Crystal record: Zr3GeSn2 (Cm)

Zr3GeSn2 was modelled from Si3GeSn2 (Cm; itself made from Si by substitution) by replacing Si by Zr.

VASP relaxed the cell in r2SCAN, with PBE PAW potentials (Ge_d, Zr_sv, Sn_d), a 500 eV cutoff, Gaussian smearing of 0.1 eV. A copy was also relaxed with PBE (VASP), the machine-learned potential MACE-MPA-0 and LAK (VASP).

Computing times, on virtual CPUs of a shared server
Method | k-points | One run
r2SCAN (VASP) | 10×7×10 | 4 min on 12 CPUs
PBE (VASP) | 10×7×10 | 94 s on 8 CPUs
LAK (VASP) | 10×7×10 | 2.9 min on 8 CPUs
MACE-MPA-0 | n/a | under 1 s on 1 CPU
One run is the wall time to compute the 6-atom cell from scratch, at fixed geometry with those k-points, plus any analysis of its bands, orbitals and charges, which differs between methods.

An atom moved by 1.7 Å as the cell relaxed, so its bonds may not be those that it was built with. The cell's proportions changed by 78% as it relaxed. The density of states is a broadened average over interpolated bands, and can be 20% or more from the value at the Fermi level itself.

The crystal is monoclinic (Cm). Its primitive cell in POSCAR format:
Zr3GeSn2
1.0
0 4.1434 0
-3.8662 0 4.4381
4.3021 -2.0717 3.2828
Zr Ge Sn
3 1 2
Direct
0.4406 0.7978 0.8812
0.0735 0.2796 0.147
0.7458 0.0327 0.4916
0.1088 0.8073 0.2176
0.3862 0.2876 0.7725
0.7451 0.545 0.4901

At 0 K, MACE-MPA-0 finds a vibration that is very soft or unstable.

Property | Method and value
Formation energy (eV/atom) | r2SCAN gives −0.501, PBE gives −0.457, MACE-MPA-0 gives −0.461, LAK gives −0.370
Volume per atom (Å³) | r2SCAN gives 21.95, PBE gives 22.14, MACE-MPA-0 gives 21.92, LAK gives 22.81
Bulk modulus (GPa) | MACE-MPA-0 gives 100
Density of states at E_F (states/eV per atom) | r2SCAN gives 0.39, PBE gives 0.42, LAK gives 0.40

It has no band gap in r2SCAN, and the states at the Fermi level are mainly Zr d.